Hexagonal Ta2VC3 from first principles

Ta2VC3 was modelled from Ta2NbN3 (P-6; itself made from TaN by substitution) by replacing Nb by V, then replacing N by C.

Structure relaxed by PBEsol in the program GPAW. Relaxed separately: the machine-learned potential PET-OMat-S and r2SCAN+rVV10 (VASP).

Computing times, on virtual CPUs of a shared server
Method | k-points | One run
PBEsol (GPAW) | 8×8×12 | 3.1 min on 2 CPUs
r2SCAN+rVV10 (VASP) | 8×8×12 | not given
PET-OMat-S | n/a | under 1 s on 1 CPU
One run is the wall time to compute the 6-atom cell from scratch, at fixed geometry with those k-points, plus any analysis of its bands, orbitals and charges, which differs between methods.

A machine-learned potential finds that this structure, once disturbed, distorts and gains at least 11 meV per atom. The density of states is a broadened average over interpolated bands, and can be 20% or more from the value at the Fermi level itself. The formation energy's elemental references include diamond-cubic C.

The crystal is hexagonal (P-6). Its primitive cell in extended XYZ format, in Å:
6
Lattice="2.534 4.389 0 2.534 -4.389 0 0 0 -2.9573" pbc="T T T"
C 2.152 -2.991 0
C 1.402 -0.368 0
C 4.048 -1.03 0
V 0 0 -1.479
Ta 2.534 1.463 0
Ta 2.534 -1.463 -1.479

At 0 K, local-orbital vdW-DF-cx in the program SIESTA finds no imaginary vibration at the zone centre, though PET-OMat-S finds it unstable, with imaginary vibration in a supercell of 48 atoms (down to 69i cm⁻¹).

Property | PBEsol | PET-OMat-S | r2SCAN+rVV10
Formation energy (eV/atom) | −0.038 | −0.079 | −0.116
Volume per atom (Å³) | 10.96 | 11.33 | 11.14
Bulk modulus (GPa) | n/a | 247 | n/a
Density of states at E_F (states/eV per atom) | 0.49 | n/a | 0.42
Shear modulus (GPa) | n/a | 89 | n/a
Highest phonon at Γ (cm⁻¹) | n/a | 762 | n/a

It has no band gap in PBEsol, and the states at the Fermi level are mainly Ta d and V d.